Relaxed structures from a DFT study of interstitial Zn in AlN (P63mc); neutral

They can include metastable forms, forms that only their symmetry keeps from distorting, and reference structures, such as a clean host or a free molecule. Many lattices were held, and may come from another functional.

A supercell with the defect (36 Al, 36 N and 1 Zn atoms), relaxed in r2SCAN:
73
Lattice="9.3154 0 0 4.6577 8.0673 0 0 0 9.952" pbc="T T T"
Al 4.658 4.485 0
Al 9.316 7.164 0.005
Zn 9.315 0.622 1.203
N 3.093 1.794 1.905
N 6.217 1.794 1.905
N 4.655 4.49 1.898
N 7.782 4.46 1.903
N 10.844 4.46 1.903
N 6.215 7.214 1.949
N 9.313 7.167 1.901
N 12.412 7.213 1.949
Al 4.657 0.896 2.459
Al 3.101 3.596 2.477
Al 6.214 3.596 2.477
Al 4.658 6.256 2.515
Al 7.777 6.261 2.48
Al 10.854 6.261 2.48
Al 9.315 3.612 2.61
N 9.312 1.765 2.743
Al 1.712 0.908 2.769
Al 7.603 0.908 2.769
N 4.66 0.896 4.35
N 3.109 3.603 4.371
N 6.211 3.603 4.371
N 4.66 6.278 4.389
N 7.775 6.273 4.373
N 10.86 6.273 4.373
N 9.318 3.679 4.519
N 1.661 0.86 4.617
N 7.659 0.859 4.617
Al 9.315 1.802 4.819
Al 3.186 1.835 5.013
Al 6.13 1.835 5.013
Al 4.658 4.485 4.984
Al 7.743 4.508 5.01
Al 10.888 4.508 5.01
Al 6.231 7.108 5.007
Al 12.4 7.108 5.007
Al 9.316 7.175 4.981
N 3.182 1.846 6.85
N 6.129 1.845 6.85
N 9.313 1.782 6.922
N 4.655 4.482 6.871
N 7.731 4.495 6.888
N 10.894 4.496 6.889
N 6.214 7.1 6.86
N 12.413 7.1 6.86
N 9.313 7.177 6.89
Al 1.648 0.867 7.238
Al 7.666 0.866 7.238
Al 9.315 3.631 7.37
Al 4.658 0.906 7.511
Al 3.12 3.598 7.488
Al 6.195 3.598 7.488
Al 4.658 6.258 7.464
Al 7.765 6.272 7.501
Al 10.866 6.272 7.501
N 1.734 0.864 9.08
N 7.586 0.864 9.081
Al 9.316 1.682 9.203
N 9.318 3.571 9.281
N 4.66 6.25 9.343
N 4.66 0.896 9.403
N 3.111 3.587 9.384
N 6.209 3.586 9.384
N 7.765 6.257 9.395
N 10.87 6.257 9.395
Al 3.092 1.782 9.922
Al 6.224 1.782 9.922
Al 7.784 4.447 9.946
Al 10.847 4.447 9.946
Al 6.197 7.225 9.887
Al 12.434 7.224 9.887

A supercell with the defect (96 Al, 96 N and 1 Zn atoms), relaxed in r2SCAN:
193
Lattice="12.4205 0 0 6.2102 10.7565 0 0 0 14.928" pbc="T T T"
Al 6.21 1.798 0.002
Al 10.88 4.444 0.002
Al 13.961 4.444 0.002
Al 4.655 4.483 0.002
Al 7.766 4.483 0.002
Al 9.316 7.168 0.002
Al 12.42 7.158 0.006
Al 15.525 7.168 0.002
Al 10.864 9.862 0
Al 13.977 9.862 0
Zn 12.421 0.527 1.256
N 3.114 1.796 1.907
N 6.21 1.804 1.903
N 9.305 1.797 1.907
N 4.654 4.486 1.906
N 7.766 4.486 1.906
N 10.881 4.46 1.91
N 13.959 4.46 1.909
N 6.21 7.183 1.904
N 9.315 7.173 1.904
N 12.42 7.165 1.907
N 15.525 7.173 1.903
N 10.867 9.864 1.907
N 13.973 9.864 1.907
N 7.763 9.902 1.959
N 17.078 9.903 1.957
Al 4.676 0.901 2.494
Al 7.744 0.901 2.494
Al 3.106 3.592 2.504
Al 6.21 3.594 2.491
Al 9.315 3.592 2.504
Al 4.656 6.278 2.49
Al 7.765 6.278 2.49
Al 10.868 6.267 2.492
Al 13.973 6.267 2.492
Al 9.326 8.959 2.5
Al 12.421 8.959 2.49
Al 15.516 8.96 2.5
Al 12.42 3.615 2.612
Al 6.21 8.935 2.56
N 12.42 1.77 2.723
Al 1.72 0.927 2.771
Al 10.7 0.927 2.771
N 4.671 0.902 4.397
N 7.75 0.902 4.396
N 3.107 3.586 4.41
N 6.211 3.592 4.389
N 9.314 3.586 4.41
N 4.66 6.281 4.389
N 7.761 6.281 4.389
N 10.861 6.283 4.39
N 13.981 6.283 4.39
N 6.211 8.97 4.44
N 9.323 8.954 4.4
N 12.421 8.963 4.387
N 15.519 8.954 4.399
N 12.421 3.688 4.507
N 1.666 0.857 4.6
N 10.755 0.857 4.601
Al 12.42 1.803 4.852
Al 6.21 1.801 4.983
Al 4.663 4.491 4.982
Al 7.758 4.491 4.982
Al 10.855 4.509 5.027
Al 13.987 4.509 5.027
Al 6.21 7.161 4.997
Al 9.318 7.168 4.984
Al 12.42 7.169 4.978
Al 15.523 7.168 4.984
Al 10.873 9.86 4.982
Al 13.968 9.86 4.982
Al 3.168 1.814 5.076
Al 9.252 1.814 5.076
Al 7.788 9.824 5.057
Al 17.053 9.824 5.058
N 3.136 1.811 6.948
N 6.21 1.799 6.876
N 9.284 1.811 6.948
N 12.42 1.796 6.851
N 4.666 4.49 6.876
N 7.754 4.49 6.876
N 10.853 4.495 6.913
N 13.987 4.495 6.913
N 6.21 7.16 6.884
N 9.316 7.168 6.88
N 12.42 7.171 6.878
N 15.524 7.168 6.88
N 7.768 9.835 6.934
N 17.072 9.835 6.935
N 10.872 9.859 6.877
N 13.968 9.859 6.877
Al 1.545 0.905 7.44
Al 10.875 0.905 7.44
Al 12.421 3.578 7.443
Al 4.679 0.889 7.482
Al 7.742 0.889 7.482
Al 3.119 3.61 7.485
Al 6.21 3.59 7.472
Al 9.301 3.609 7.485
Al 4.655 6.276 7.474
Al 7.765 6.276 7.474
Al 10.869 6.283 7.481
Al 13.972 6.283 7.481
Al 6.21 8.943 7.483
Al 9.333 8.953 7.48
Al 12.42 8.961 7.473
Al 15.508 8.953 7.481
N 1.556 0.898 9.365
N 4.68 0.884 9.362
N 7.742 0.884 9.362
N 10.865 0.898 9.365
N 3.116 3.61 9.362
N 6.211 3.587 9.37
N 9.305 3.61 9.362
N 12.421 3.586 9.365
N 4.654 6.277 9.368
N 7.767 6.277 9.368
N 10.872 6.284 9.373
N 13.97 6.284 9.373
N 6.211 8.944 9.359
N 9.337 8.953 9.364
N 12.421 8.96 9.371
N 15.505 8.953 9.364
Al 3.134 1.808 9.891
Al 9.287 1.808 9.892
Al 12.42 1.795 9.931
Al 10.863 4.489 9.937
Al 13.978 4.489 9.937
Al 7.77 9.838 9.903
Al 17.071 9.838 9.903
Al 6.21 1.794 9.966
Al 4.663 4.489 9.965
Al 7.757 4.488 9.965
Al 6.21 7.16 9.955
Al 9.319 7.168 9.966
Al 12.42 7.173 9.968
Al 15.522 7.168 9.966
Al 10.874 9.857 9.965
Al 13.966 9.857 9.965
N 3.164 1.824 11.761
N 9.256 1.824 11.761
N 10.855 4.488 11.832
N 13.985 4.488 11.832
N 6.21 7.154 11.843
N 7.772 9.819 11.783
N 17.069 9.819 11.783
N 6.21 1.798 11.859
N 12.42 1.782 11.877
N 4.663 4.489 11.859
N 7.756 4.489 11.859
N 9.317 7.165 11.863
N 12.42 7.168 11.867
N 15.523 7.165 11.863
N 10.869 9.86 11.863
N 13.971 9.86 11.863
Al 1.652 0.866 12.252
Al 10.769 0.866 12.253
Al 4.662 0.903 12.44
Al 7.758 0.903 12.44
Al 3.113 3.584 12.425
Al 6.21 3.589 12.449
Al 9.307 3.584 12.425
Al 12.42 3.63 12.376
Al 4.66 6.275 12.449
Al 7.761 6.275 12.449
Al 6.21 8.953 12.39
Al 9.315 8.959 12.443
Al 15.526 8.959 12.443
Al 10.865 6.271 12.452
Al 13.976 6.271 12.452
Al 12.42 8.962 12.455
N 1.732 0.878 14.076
N 10.69 0.879 14.077
N 4.677 0.898 14.344
N 7.744 0.899 14.344
Al 12.421 1.673 14.282
N 3.11 3.583 14.334
N 6.211 3.591 14.349
N 9.311 3.583 14.334
N 12.421 3.559 14.276
N 4.658 6.273 14.348
N 7.763 6.273 14.348
N 6.211 8.936 14.28
N 9.309 8.96 14.348
N 15.533 8.96 14.348
N 10.87 6.253 14.352
N 13.972 6.253 14.352
N 12.421 8.955 14.353
Al 3.114 1.787 14.901
Al 9.307 1.787 14.901
Al 6.21 7.178 14.918
Al 7.742 9.913 14.86
Al 17.099 9.913 14.859

A supercell with the defect (36 Al, 36 N and 1 Zn atoms), relaxed in HSE06 with r2SCAN's correction to the forces for the k-mesh:
73
Lattice="9.3133 0 0 4.6567 8.0656 0 0 0 9.9491" pbc="T T T"
Al 4.657 4.484 0
Al 9.314 7.162 0.005
Zn 9.313 0.617 1.215
N 3.092 1.794 1.905
N 6.216 1.794 1.905
N 4.654 4.49 1.898
N 7.781 4.459 1.902
N 10.841 4.459 1.902
N 6.211 7.218 1.943
N 9.311 7.166 1.9
N 12.411 7.218 1.942
Al 4.656 0.897 2.456
Al 3.101 3.596 2.476
Al 6.212 3.596 2.476
Al 4.657 6.256 2.513
Al 7.774 6.261 2.477
Al 10.853 6.261 2.477
Al 9.313 3.61 2.611
Al 1.716 0.911 2.776
Al 7.597 0.911 2.776
N 9.31 1.762 2.755
N 4.659 0.897 4.347
N 3.109 3.603 4.37
N 6.209 3.603 4.37
N 4.659 6.278 4.386
N 7.773 6.273 4.369
N 10.859 6.273 4.369
N 9.316 3.68 4.519
N 1.663 0.859 4.621
N 7.654 0.859 4.621
Al 9.313 1.802 4.819
Al 3.187 1.837 5.014
Al 6.126 1.837 5.015
Al 4.657 4.485 4.982
Al 7.741 4.508 5.007
Al 10.886 4.508 5.007
Al 6.23 7.105 5.007
Al 12.397 7.105 5.007
Al 9.314 7.175 4.977
N 3.182 1.846 6.85
N 6.126 1.846 6.851
N 9.311 1.781 6.916
N 4.654 4.481 6.87
N 7.729 4.494 6.885
N 10.892 4.494 6.885
N 6.213 7.097 6.859
N 12.409 7.097 6.859
N 9.311 7.176 6.886
Al 1.648 0.866 7.232
Al 7.665 0.866 7.233
Al 9.313 3.629 7.364
Al 4.656 0.905 7.511
Al 3.119 3.598 7.487
Al 6.194 3.598 7.487
Al 4.657 6.257 7.463
Al 7.764 6.269 7.497
Al 10.862 6.269 7.497
N 1.735 0.86 9.074
N 7.584 0.86 9.075
Al 9.314 1.68 9.207
N 9.316 3.569 9.274
N 4.659 6.253 9.344
N 4.659 0.895 9.403
N 3.11 3.586 9.382
N 6.208 3.586 9.382
N 7.767 6.252 9.39
N 10.865 6.252 9.39
Al 3.089 1.78 9.918
Al 6.225 1.78 9.918
Al 7.784 4.443 9.942
Al 10.843 4.443 9.942
Al 6.204 7.219 9.875
Al 12.422 7.219 9.875

A supercell with the defect (36 Al, 36 N and 1 Zn atoms), relaxed in PBEsol with r2SCAN's correction to the forces for the k-mesh:
73
Lattice="9.3391 0 0 4.6695 8.0879 0 0 0 9.9644" pbc="T T T"
Al 4.67 4.495 0.002
Al 9.34 7.181 0.006
Zn 9.34 0.678 1.182
N 3.098 1.796 1.909
N 6.236 1.796 1.909
N 4.667 4.501 1.902
N 7.805 4.467 1.906
N 10.868 4.466 1.905
N 6.234 7.231 1.949
N 9.336 7.183 1.904
N 12.439 7.23 1.948
Al 4.669 0.896 2.456
Al 3.109 3.604 2.477
Al 6.23 3.604 2.477
Al 4.669 6.28 2.507
Al 7.797 6.274 2.48
Al 10.88 6.273 2.48
Al 9.339 3.619 2.618
Al 1.717 0.899 2.778
Al 7.622 0.899 2.777
N 9.336 1.765 2.765
N 4.672 0.896 4.351
N 3.117 3.614 4.375
N 6.226 3.613 4.376
N 4.672 6.294 4.389
N 7.797 6.289 4.377
N 10.887 6.29 4.376
N 9.342 3.688 4.536
N 1.665 0.861 4.64
N 7.679 0.86 4.639
Al 9.339 1.806 4.834
Al 3.199 1.844 5.018
Al 6.14 1.843 5.019
Al 4.669 4.498 4.989
Al 7.759 4.521 5.014
Al 10.919 4.522 5.014
Al 6.246 7.118 5.012
Al 12.433 7.118 5.012
Al 9.339 7.194 4.986
N 9.336 1.786 6.941
N 3.194 1.854 6.862
N 6.14 1.854 6.862
N 4.666 4.494 6.883
N 7.745 4.51 6.897
N 10.926 4.51 6.897
N 6.228 7.112 6.871
N 12.446 7.112 6.871
N 9.337 7.196 6.901
Al 1.659 0.863 7.23
Al 7.678 0.863 7.232
Al 9.338 3.652 7.364
Al 4.669 0.908 7.527
Al 3.128 3.609 7.501
Al 6.209 3.609 7.501
Al 4.669 6.274 7.48
Al 7.784 6.289 7.514
Al 10.893 6.289 7.514
N 1.737 0.861 9.085
N 7.608 0.86 9.087
Al 9.34 1.697 9.164
N 9.342 3.586 9.28
N 4.672 0.898 9.424
N 3.118 3.595 9.4
N 6.226 3.595 9.4
N 4.673 6.27 9.366
N 7.785 6.272 9.411
N 10.899 6.272 9.411
Al 3.094 1.784 9.937
Al 6.245 1.784 9.937
Al 6.216 7.242 9.905
Al 12.463 7.241 9.905
Al 7.807 4.457 9.957
Al 10.872 4.456 9.957
